Crystal record: Hf3WO8 (Amm2)

This crystal was built from Hf3TiO8 (Amm2; itself made from HfO2 by substitution) by replacing Ti by W.

Method
We optimised the atoms and lattice with plane-wave PBE in VASP, keeping the symmetry. For comparison we relaxed it with the machine-learned potential PET-OMat-S.

Computing times, on virtual CPUs of a shared server
Method | k-points | One run
PBE (VASP) | 8×5×5 | 4 min on 1 CPU
r2SCAN (VASP) | 8×5×5 | 3.2 min on 4 CPUs
PET-OMat-S | n/a | under 1 s on 1 CPU
One run is the wall time to compute the 12-atom cell from scratch, at fixed geometry with those k-points, plus any analysis of its bands, orbitals and charges, which differs between methods.

Structure
The crystal is orthorhombic (Amm2). Its primitive cell in POSCAR format:
Hf3WO8
1.0
3.573 0 0
0 3.5848 5.1298
0 -3.5848 5.1298
O W Hf
8 1 3
Direct
0 0.3969 0.8978
0.5 0.5952 0.5952
0.5 0.8491 0.8491
0 0.6457 0.1525
0 0.8978 0.3969
0.5 0.1024 0.1024
0.5 0.3566 0.3566
0 0.1525 0.6457
0 0.502 0.502
0.5 0.4977 0.0044
0 0.9997 0.9997
0.5 0.0044 0.4977

Stability
At 0 K, PET-OMat-S finds no imaginary vibration in a supercell of 24 atoms.

Properties
Formation energy (eV/atom): PBE gives −2.939
Volume per atom (Å³): PBE gives 10.95, PET-OMat-S gives 11.01
Bulk modulus (GPa): PET-OMat-S gives 180

It has no band gap in PBE, and the states at the Fermi level are mainly W d.